Relaxed structures: WMoSe4

In WMoSe4, a fraction x of the Se atoms was replaced by S. Every composition used one cell of 12 atoms with 8 of these sites, and the atoms and the lattice relaxed.

WMoSe4 (started in Cm), relaxed in r2SCAN+rVV10:
12
Lattice="-0.0013 6.6136 0 0.7902 3.3067 -5.6731 -6.6226 -1.6521 0.0365" pbc="T T T"
Se -0.981 4.96 -4.955
Se -0.982 8.267 -4.955
Se -4.32 3.308 -4.461
Se -4.321 6.615 -4.461
W -6.094 1.655 -3.739
W -6.095 4.961 -3.739
Se -1.381 3.306 -2.121
Se -1.381 6.613 -2.121
Se -4.713 1.655 -1.626
Se -4.713 4.962 -1.626
Mo -6.488 0.001 -0.915
Mo -6.489 3.308 -0.915

WMoSe4 (Cm), relaxed in HSE06+D3(BJ):
{"group": "Cm", "cell": {"a": 12.608, "b": 3.24, "c": 5.613, "beta": 98.54}, "sites": [["Mo", "2a", 0.0002, 0.5, 0.8325], ["Se", "2a", 0.1331, 0, 0.7116], ["Se", "2a", 0.1332, 0.5, 0.2105], ["Se", "2a", 0.3671, 0.5, 0.6229], ["Se", "2a", 0.3672, 0, 0.1218], ["W", "2a", 0.0003, 0, 0.3344]]}

W2Mo2Se7S (P1), relaxed in r2SCAN+D3(BJ):
12
Lattice="-0.003 6.5687 -0.0005 0.7839 3.2844 -5.6366 -6.5532 -1.6393 0.0398" pbc="T T T"
Se -1.009 4.923 -4.927
Se -0.974 8.212 -4.92
S -4.396 3.288 -4.443
Se -4.24 6.572 -4.425
W -6.011 1.663 -3.719
W -6.015 4.912 -3.72
Se -1.368 3.282 -2.111
Se -1.366 6.57 -2.108
Se -4.628 1.644 -1.609
Se -4.629 4.931 -1.609
Mo -6.41 0.004 -0.884
Mo -6.407 3.286 -0.904

W2Mo2Se7S (P1), relaxed in rVV10:
12
Lattice="-0.0036 6.6778 -0.0005 0.7961 3.339 -5.7304 -6.5937 -1.6659 0.0493" pbc="T T T"
Se -1.032 5.004 -5.01
Se -0.994 8.349 -5.002
S -4.405 3.344 -4.509
Se -4.239 6.682 -4.49
W -6.042 1.693 -3.772
W -6.046 4.992 -3.774
Se -1.394 3.336 -2.147
Se -1.392 6.679 -2.144
Se -4.633 1.672 -1.626
Se -4.635 5.014 -1.626
Mo -6.448 0.005 -0.888
Mo -6.445 3.341 -0.91

W2Mo2Se7S (P1), relaxed in r2SCAN+rVV10:
12
Lattice="-0.003 6.5758 -0.0004 0.7848 3.2879 -5.6427 -6.5952 -1.641 0.035" pbc="T T T"
Se -1.01 4.929 -4.932
Se -0.975 8.221 -4.925
S -4.436 3.292 -4.453
Se -4.279 6.579 -4.434
W -6.053 1.665 -3.728
W -6.056 4.917 -3.729
Se -1.37 3.285 -2.113
Se -1.368 6.577 -2.111
Se -4.667 1.646 -1.615
Se -4.669 4.937 -1.616
Mo -6.452 0.004 -0.889
Mo -6.449 3.29 -0.91

W2Mo2Se7S (P1), relaxed in HSE06+D3(BJ):
12
Lattice="-0.0024 6.4466 -0.0003 0.7691 3.2233 -5.5309 -6.2762 -1.6093 0.0601" pbc="T T T"
Se -1.017 4.83 -4.841
Se -0.989 8.062 -4.835
S -4.124 3.227 -4.339
Se -3.974 6.449 -4.321
W -5.742 1.63 -3.628
W -5.747 4.822 -3.63
Se -1.374 3.221 -2.074
Se -1.371 6.448 -2.069
Se -4.36 1.614 -1.549
Se -4.362 4.839 -1.55
Mo -6.134 3.224 -0.865
Mo -6.135 0.004 -0.847

WMoSe2S2 (P1), relaxed in rVV10:
12
Lattice="-0.0759 6.5603 -0.0201 0.7885 3.2883 -5.6414 -6.4791 -1.5652 0.0997" pbc="T T T"
Se -1.128 8.183 -4.974
S -0.875 4.91 -4.924
Se -4.122 3.385 -4.354
S -4.373 6.658 -4.394
W 0.474 6.567 -3.767
W -5.962 1.72 -3.657
Se -1.526 6.54 -2.151
S -1.272 3.267 -2.112
S -4.764 5.014 -1.58
Se -4.515 1.742 -1.532
Mo 0.08 4.923 -0.96
Mo -6.353 0.076 -0.85

WMoSe2S2 (P1), relaxed in r2SCAN+rVV10:
12
Lattice="-0.0653 6.467 -0.0171 0.777 3.2403 -5.5592 -6.4858 -1.5534 0.0776" pbc="T T T"
S -0.864 4.841 -4.851
Se -1.096 8.069 -4.895
Se -4.168 3.322 -4.313
S -4.399 6.55 -4.348
W 0.474 6.472 -3.71
W -5.975 1.684 -3.624
S -1.255 3.222 -2.08
Se -1.488 6.449 -2.115
S -4.783 4.93 -1.576
Se -4.554 1.703 -1.533
Mo -6.36 0.064 -0.857
Mo 0.085 4.852 -0.944

WMoSe2S2 (P1), relaxed in HSE06+D3(BJ):
12
Lattice="-0.0567 6.3469 -0.0164 0.7624 3.1807 -5.4562 -6.1791 -1.53 0.099" pbc="T T T"
S -0.876 4.754 -4.768
Se -1.095 7.92 -4.812
Se -3.876 3.256 -4.21
S -4.092 6.42 -4.247
W -5.676 1.647 -3.535
W -5.709 4.823 -3.543
Se -1.478 6.33 -2.075
S -1.259 3.165 -2.04
Se -4.259 1.666 -1.475
S -4.474 4.83 -1.518
Mo 0.088 4.763 -0.925
Mo -6.055 0.058 -0.818

W2Mo2SeS7 (P1), relaxed in rVV10:
12
Lattice="-0.0036 6.4695 -0.0005 0.7747 3.2348 -5.5484 -6.3294 -1.6139 0.0599" pbc="T T T"
S -0.928 4.849 -4.845
S -0.9 8.089 -4.839
S -4.142 3.239 -4.344
Se -3.975 6.474 -4.327
W 0.501 3.248 -3.685
W 0.498 6.456 -3.686
S -1.323 3.231 -2.072
S -1.321 6.471 -2.068
S -4.526 1.621 -1.576
S -4.528 4.857 -1.577
Mo 0.117 1.618 -0.933
Mo 0.118 4.851 -0.949

W2Mo2SeS7 (P1), relaxed in r2SCAN+rVV10:
12
Lattice="-0.0033 6.3809 -0.0005 0.7636 3.1904 -5.4724 -6.3444 -1.5921 0.0442" pbc="T T T"
S -0.916 4.783 -4.777
S -0.889 7.977 -4.772
S -4.186 3.195 -4.3
Se -4.029 6.385 -4.282
W 0.495 3.203 -3.635
W 0.492 6.368 -3.637
S -1.304 3.188 -2.044
S -1.303 6.382 -2.041
S -4.564 1.599 -1.569
S -4.566 4.79 -1.57
Mo 0.116 1.596 -0.92
Mo 0.118 4.785 -0.934

W2Mo2SeS7 (P1), relaxed in HSE06+D3(BJ):
12
Lattice="-0.002 6.27 -0.0002 0.7522 3.1349 -5.3764 -6.0479 -1.5655 0.0709" pbc="T T T"
S -0.92 4.698 -4.703
S -0.897 7.841 -4.697
S -3.9 3.138 -4.197
Se -3.748 6.272 -4.18
W 0.488 3.146 -3.572
W 0.485 6.259 -3.574
S -1.303 3.132 -2.007
S -1.299 6.272 -2.002
S -4.276 1.57 -1.507
S -4.278 4.705 -1.508
Mo 0.116 1.568 -0.903
Mo 0.116 4.701 -0.916

WMoS4 (Cm), relaxed in r2SCAN+rVV10:
{"group": "Cm", "cell": {"a": 12.564, "b": 3.175, "c": 5.499, "beta": 98.39}, "sites": [["Mo", "2a", 0.4998, 0, 0.1677], ["S", "2a", 0.125, 0.5, 0.8745], ["S", "2a", 0.1253, 0, 0.3757], ["S", "2a", 0.3745, 0.5, 0.292], ["S", "2a", 0.3746, 0, 0.791], ["W", "2a", 0.4998, 0.5, 0.6654]]}

WMoS4 (Cm), relaxed in HSE06+D3(BJ):
{"group": "Cm", "cell": {"a": 11.983, "b": 3.121, "c": 5.405, "beta": 98.65}, "sites": [["Mo", "2a", 0.4998, 0, 0.1676], ["S", "2a", 0.1309, 0.5, 0.8773], ["S", "2a", 0.131, 0, 0.3768], ["S", "2a", 0.3687, 0, 0.7898], ["S", "2a", 0.3688, 0.5, 0.2894], ["W", "2a", 0.4998, 0.5, 0.6656]]}
